Relaxed structures: MgGe2SnTe5

A uniaxial stress strained MgGe2SnTe5 along [0001]. Positive strain is tensile. The atoms and the rest of the lattice relaxed, so that the only stress is the imposed one.

MgGe2SnTe5 (P3m1), -0.5% uniaxial strain along [0001], relaxed in rev-vdW-DF2 (VASP):
{"group": "P3m1", "cell": {"a": 4.266, "c": 16.243}, "sites": [["Ge", "1b", "1/3", "2/3", 0.891], ["Ge", "1c", "2/3", "1/3", 0.1025], ["Mg", "1a", 0, 0, 0.6731], ["Sn", "1a", 0, 0, 0.3311], ["Te", "1a", 0, 0, 0.9941], ["Te", "1b", "1/3", "2/3", 0.2007], ["Te", "1b", "1/3", "2/3", 0.5871], ["Te", "1c", "2/3", "1/3", 0.4333], ["Te", "1c", "2/3", "1/3", 0.7871]]}

MgGe2SnTe5 (P3m1), -1% uniaxial strain along [0001], relaxed in rev-vdW-DF2 (VASP):
{"group": "P3m1", "cell": {"a": 4.273, "c": 16.161}, "sites": [["Ge", "1b", "1/3", "2/3", 0.8909], ["Ge", "1c", "2/3", "1/3", 0.1024], ["Mg", "1a", 0, 0, 0.6728], ["Sn", "1a", 0, 0, 0.3311], ["Te", "1a", 0, 0, 0.9942], ["Te", "1b", "1/3", "2/3", 0.2008], ["Te", "1b", "1/3", "2/3", 0.5871], ["Te", "1c", "2/3", "1/3", 0.4335], ["Te", "1c", "2/3", "1/3", 0.787]]}

MgGe2SnTe5 (P3m1), -1.5% uniaxial strain along [0001], relaxed in rev-vdW-DF2 (VASP):
{"group": "P3m1", "cell": {"a": 4.281, "c": 16.079}, "sites": [["Ge", "1b", "1/3", "2/3", 0.891], ["Ge", "1c", "2/3", "1/3", 0.1023], ["Mg", "1a", 0, 0, 0.6727], ["Sn", "1a", 0, 0, 0.3311], ["Te", "1a", 0, 0, 0.9944], ["Te", "1b", "1/3", "2/3", 0.201], ["Te", "1b", "1/3", "2/3", 0.5871], ["Te", "1c", "2/3", "1/3", 0.4336], ["Te", "1c", "2/3", "1/3", 0.7869]]}

MgGe2SnTe5 (P3m1), -1.5% uniaxial strain along [0001], other dimensions held, relaxed in rev-vdW-DF2 (VASP):
{"group": "P3m1", "cell": {"a": 4.258, "c": 16.079}, "sites": [["Ge", "1b", "1/3", "2/3", 0.8908], ["Ge", "1c", "2/3", "1/3", 0.1023], ["Mg", "1a", 0, 0, 0.673], ["Sn", "1a", 0, 0, 0.3312], ["Te", "1a", 0, 0, 0.9943], ["Te", "1b", "1/3", "2/3", 0.2012], ["Te", "1b", "1/3", "2/3", 0.5866], ["Te", "1c", "2/3", "1/3", 0.434], ["Te", "1c", "2/3", "1/3", 0.7866]]}
